Relaxed structures: Co2PtCu12Al

One point defect at a time was put into Co2PtCu12Al: Al-on-Co antisite; Pt-on-Co antisite; Al-on-Cu antisite (next to 1 Al, 3 Co and 8 Cu). The perfect cell has 32 atoms. Its lattice was held, and the atoms relaxed.

Co2PtCu12Al (C2/m), spin-polarized, relaxed in PBEsol:
{"group": "C2/m", "cell": {"a": 12.924, "b": 3.632, "c": 7.986, "beta": 96.89}, "sites": [["Al", "2a", 0, 0, 0], ["Co", "4i", 0.2498, 0.5, 0.751], ["Cu", "4i", 0.0652, 0, 0.3092], ["Cu", "4i", 0.0655, 0.5, 0.8163], ["Cu", "4i", 0.1265, 0.5, 0.1271], ["Cu", "4i", 0.1294, 0, 0.6304], ["Cu", "4i", 0.1899, 0, 0.9391], ["Cu", "4i", 0.1906, 0.5, 0.437], ["Pt", "2d", 0, 0.5, 0.5]]}

Co2PtCu12Al (started in C2/m), spin-polarized, relaxed in r2SCAN (doubtful):
{"group": "P-1", "cell": {"a": 3.642, "b": 6.786, "c": 8.075, "alpha": 96.76, "beta": 90.0, "gamma": 105.56}, "sites": [["Al", "1a", 0, 0, 0], ["Co", "2i", 0.2498, 0.4992, 0.2492], ["Cu", "2i", 0.0635, 0.127, 0.3081], ["Cu", "2i", 0.1294, 0.259, 0.628], ["Cu", "2i", 0.1888, 0.3774, 0.9386], ["Cu", "2i", 0.3108, 0.6216, 0.5642], ["Cu", "2i", 0.374, 0.7482, 0.875], ["Cu", "2i", 0.4353, 0.8708, 0.185], ["Pt", "1f", 0.5, 0, 0.5]]}

A neutral Al-on-Co antisite in Co2PtCu12Al (C2/m), 32-atom cell, spin-polarized, relaxed in PBEsol:
32
Lattice="-6.3938 1.8161 -0.9361 0 7.2646 0 0.2006 3.6323 -7.9835" pbc="T T T"
Cu -3.787 5.431 -8.1
Cu -3.782 9.098 -8.097
Cu -5.434 7.265 -7.336
Cu -5.399 10.896 -7.331
Cu -1.445 5.438 -7.217
Cu -1.435 9.092 -7.215
Al -3.07 7.264 -6.455
Co -3.056 10.897 -6.461
Cu -4.619 5.432 -5.718
Cu -4.617 9.097 -5.716
Cu -0.693 3.63 -5.64
Cu -0.682 7.268 -5.632
Pt -6.292 3.633 -4.919
Pt -6.281 7.265 -4.922
Cu -2.312 5.434 -4.839
Cu -2.315 9.096 -4.84
Cu -3.862 3.633 -4.054
Cu -3.872 7.264 -4.035
Cu -5.494 5.445 -3.279
Cu -5.496 9.084 -3.277
Cu -1.566 3.635 -3.195
Cu -1.574 7.261 -3.193
Co -3.137 1.815 -2.461
Co -3.14 5.449 -2.457
Cu -4.752 3.632 -1.713
Cu -4.756 7.265 -1.717
Cu -0.803 1.815 -1.588
Cu -0.801 5.449 -1.59
Cu -2.411 3.632 -0.866
Al -6.388 5.452 -0.946
Al -6.393 9.077 -0.944
Cu -2.417 7.264 -0.848

A neutral Al-on-Co antisite in Co2PtCu12Al (C2/m), 32-atom cell, spin-polarized, relaxed in r2SCAN (doubtful):
32
Lattice="-6.4677 1.8208 -0.9541 0 7.2834 0 0.1935 3.6417 -8.0723" pbc="T T T"
Cu -3.851 5.457 -8.188
Cu -3.846 9.11 -8.186
Cu -5.502 7.284 -7.418
Cu -5.479 10.924 -7.412
Cu -1.462 5.46 -7.31
Cu -1.457 9.107 -7.308
Al -3.111 7.284 -6.533
Co -3.091 10.925 -6.535
Cu -4.678 5.455 -5.773
Cu -4.679 9.112 -5.769
Cu -0.69 3.64 -5.711
Cu -0.688 7.285 -5.703
Pt -6.366 3.643 -4.985
Pt -6.369 7.282 -4.984
Cu -2.332 5.462 -4.909
Cu -2.33 9.106 -4.91
Cu -3.926 3.642 -4.105
Cu -3.934 7.284 -4.092
Cu -1.592 3.64 -3.251
Cu -5.58 5.461 -3.318
Cu -5.584 9.105 -3.315
Cu -1.592 7.284 -3.241
Co -3.181 1.822 -2.493
Co -3.18 5.461 -2.492
Cu -4.814 3.641 -1.733
Cu -4.814 7.283 -1.726
Cu -0.8 1.824 -1.61
Cu -0.8 5.461 -1.611
Al -6.46 5.466 -0.958
Cu -2.427 3.642 -0.866
Cu -2.431 7.284 -0.856
Al 0 7.28 -0.003

A neutral Pt-on-Co antisite in Co2PtCu12Al (C2/m), 32-atom cell, spin-polarized, relaxed in PBEsol:
32
Lattice="-6.3938 1.8161 -0.9361 0 7.2646 0 0.2006 3.6323 -7.9835" pbc="T T T"
Cu -3.798 5.417 -8.102
Cu -3.8 9.112 -8.101
Cu -5.435 7.262 -7.349
Cu -5.398 10.898 -7.33
Cu -1.419 5.408 -7.225
Cu -1.417 9.121 -7.225
Pt -3.039 7.264 -6.46
Co -3.043 10.897 -6.469
Cu -4.633 5.411 -5.708
Cu -4.628 9.119 -5.704
Cu -0.686 3.631 -5.629
Cu -0.634 7.267 -5.626
Pt -6.292 3.634 -4.914
Pt -6.279 7.263 -4.921
Cu -2.309 5.409 -4.82
Cu -2.313 9.121 -4.821
Cu -3.869 3.635 -4.054
Cu -3.877 7.263 -4.019
Cu -5.5 5.448 -3.274
Cu -5.5 9.081 -3.276
Cu -1.571 3.636 -3.194
Cu -1.575 7.261 -3.198
Co -3.147 1.816 -2.457
Co -3.154 5.448 -2.454
Cu -4.758 3.632 -1.717
Cu -4.764 7.264 -1.712
Cu -0.803 1.813 -1.595
Cu -0.802 5.451 -1.601
Cu -2.407 3.634 -0.894
Cu -2.421 7.263 -0.861
Al -0.013 3.636 -0.011
Al -0.006 7.26 -0.01

A neutral Pt-on-Co antisite in Co2PtCu12Al (C2/m), 32-atom cell, spin-polarized, relaxed in r2SCAN (doubtful):
32
Lattice="-6.4677 1.8208 -0.9541 0 7.2834 0 0.1935 3.6417 -8.0723" pbc="T T T"
Cu -3.861 5.439 -8.191
Cu -3.866 9.128 -8.19
Cu -5.503 7.282 -7.429
Cu -5.478 10.927 -7.413
Cu -1.432 5.432 -7.32
Cu -1.435 9.133 -7.32
Pt -3.083 7.283 -6.536
Co -3.081 10.925 -6.539
Cu -4.693 5.433 -5.762
Cu -4.69 9.133 -5.758
Cu -0.686 3.641 -5.7
Cu -0.645 7.284 -5.7
Pt -6.368 3.643 -4.982
Pt -6.366 7.282 -4.983
Cu -2.33 5.433 -4.888
Cu -2.331 9.134 -4.888
Cu -3.935 3.643 -4.102
Cu -3.938 7.282 -4.075
Cu -5.585 5.463 -3.314
Cu -5.586 9.104 -3.314
Cu -1.597 3.642 -3.246
Cu -1.593 7.284 -3.246
Co -3.19 1.823 -2.487
Co -3.193 5.461 -2.486
Cu -4.824 3.641 -1.732
Cu -4.82 7.285 -1.725
Cu -0.8 1.82 -1.621
Cu -0.798 5.463 -1.624
Cu -2.425 3.643 -0.893
Cu -2.434 7.282 -0.868
Al -0.008 3.647 -0.01
Al -0.007 7.279 -0.007

A neutral Al-on-Cu antisite (next to 1 Al, 3 Co and 8 Cu) in Co2PtCu12Al (C2/m), 32-atom cell, spin-polarized, relaxed in PBEsol:
32
Lattice="-6.3938 1.8161 -0.9361 0 7.2646 0 0.2006 3.6323 -7.9835" pbc="T T T"
Al -6.189 9.089 -8.915
Al -3.672 5.449 -8.051
Cu -3.785 9.08 -8.072
Cu -5.382 7.247 -7.327
Cu -5.397 10.915 -7.324
Cu -1.383 5.457 -7.189
Cu -1.45 9.074 -7.206
Co -3.042 3.643 -6.464
Co -3.042 7.254 -6.459
Cu -4.62 5.446 -5.704
Cu -4.607 9.083 -5.727
Cu -0.696 3.625 -5.633
Cu -0.69 7.273 -5.633
Cu -2.324 5.449 -4.852
Pt -6.292 7.267 -4.934
Cu -2.323 9.08 -4.85
Cu -3.875 3.626 -4.066
Cu -3.874 7.27 -4.063
Pt 0.097 9.078 -3.987
Cu -5.507 5.447 -3.279
Cu -5.504 9.082 -3.284
Cu -1.587 3.631 -3.206
Cu -1.586 7.266 -3.201
Co -3.157 5.445 -2.469
Co -3.159 1.82 -2.447
Cu -4.768 3.625 -1.708
Cu -4.767 7.273 -1.708
Cu -0.819 1.824 -1.594
Cu -0.798 5.44 -1.609
Cu -2.403 3.667 -0.86
Cu -2.419 7.228 -0.869
Al -0.075 7.255 -0.025

A neutral Al-on-Cu antisite (next to 1 Al, 3 Co and 8 Cu) in Co2PtCu12Al (C2/m), 32-atom cell, spin-polarized, relaxed in r2SCAN (doubtful):
32
Lattice="-6.4677 1.8208 -0.9541 0 7.2834 0 0.1935 3.6417 -8.0723" pbc="T T T"
Al -6.269 9.109 -9.024
Al -3.768 5.464 -8.153
Cu -3.853 9.103 -8.168
Cu -5.468 7.264 -7.413
Cu -5.471 10.944 -7.409
Cu -1.43 5.472 -7.288
Cu -1.465 9.096 -7.305
Co -3.084 7.295 -6.517
Co -3.081 10.914 -6.519
Cu -4.671 5.46 -5.759
Cu -4.672 9.107 -5.771
Cu -0.687 3.636 -5.706
Cu -0.674 7.29 -5.707
Pt -6.368 7.282 -4.996
Cu -2.337 5.466 -4.916
Cu -2.332 9.101 -4.914
Cu -3.939 3.635 -4.106
Cu -3.94 7.29 -4.103
Pt 0.096 1.822 -4.032
Cu -1.603 3.647 -3.262
Cu -5.594 5.462 -3.313
Cu -1.601 7.278 -3.258
Cu -5.595 9.105 -3.32
Co -3.199 5.461 -2.504
Co -3.179 9.106 -2.509
Cu -4.825 3.627 -1.719
Cu -4.825 7.298 -1.718
Cu -0.811 1.831 -1.617
Cu -0.801 5.454 -1.629
Cu -2.424 3.665 -0.867
Cu -2.44 7.259 -0.875
Al -0.077 7.278 -0.024
